Crystal record: Pt3NiGeSi3 (Pm)

The starting structure is that of PtSi (Pnma), with 1/4 of the Pt replaced by Ni and 1/4 of the Si replaced by Ge in one ordered arrangement.

The DFT code relaxed the cell in PBE, with the DFT code's soft PAW datasets, plane waves to 420 eV, Gaussian smearing of 0.1 eV. A copy was also relaxed with the machine-learned potential MACE-MPA-0.

Computing times, on virtual CPUs of a shared Intel Xeon (Granite Rapids) server
Method | k-points | One run
PBE | 7×11×7 | 2.8 min on 2 CPUs
r2SCAN+rVV10 | 7×11×7 | 4.3 min on 1 CPU
MACE-MPA-0 | n/a | under 1 s on 1 CPU
One run is the wall time to compute the 8-atom cell from scratch, at fixed geometry with those k-points, plus any analysis of its bands, orbitals and charges, which differs between methods.

The density of states is a broadened average over interpolated bands, and can be 20% or more from the value at the Fermi level itself. The properties listed below are for a state with no moment on Ni.

Property | PBE | MACE-MPA-0
Formation energy (eV/atom) | −0.565 | −0.581
Volume per atom (Å³) | 14.98 | 14.89
Bulk modulus (GPa) | n/a | 171
Density of states at E_F (states/eV per atom) | 0.31 | n/a

It has no band gap in PBE.

At 0 K, MACE-MPA-0 finds no imaginary vibration in a supercell of 64 atoms.

The crystal is monoclinic, Pm (No. 6), with a = 5.548 Å, b = 3.597 Å, c = 6.005 Å, β = 90.6°. Its sites are Si 1a (0.673, 0, 0.932), 1b (0.329, 1/2, 0.094), 1a (0.187, 0, 0.577); Ni 1a (0.495, 0, 0.300); Ge 1b (0.801, 1/2, 0.403); Pt 1b (0.496, 1/2, 0.696), 1a (0.014, 0, 0.190), 1b (0.005, 1/2, 0.808).